Relaxed structures: MoS2

A uniaxial stress strained a sheet of MoS2 along a shortest lattice vector. Positive strain is tensile. The atoms and the rest of the lattice relaxed, so that the only stress is the imposed one.

A sheet of MoS2, -0.5% uniaxial strain along a shortest lattice vector, relaxed in PBE (VASP):
3
Lattice="3.1671 0 0 -1.5835 2.7599 0 0 0 16.1307" pbc="T T F"
S 0 1.841 6.501
Mo 1.584 0.919 8.065
S 0 1.841 9.63

A sheet of MoS2, +0.5% uniaxial strain along a shortest lattice vector, relaxed in PBE (VASP):
3
Lattice="3.1989 0 0 -1.5995 2.7531 0 0 0 16.1307" pbc="T T F"
S 0 1.835 6.505
Mo 1.599 0.919 8.065
S 0 1.835 9.626

A sheet of MoS2, +1% uniaxial strain along a shortest lattice vector, other dimensions held, relaxed in PBE (VASP):
3
Lattice="3.2148 0 0 -1.6074 2.7566 0 0 0 16.1307" pbc="T T F"
S 0 1.837 6.508
Mo 1.607 0.921 8.065
S 0 1.837 9.623
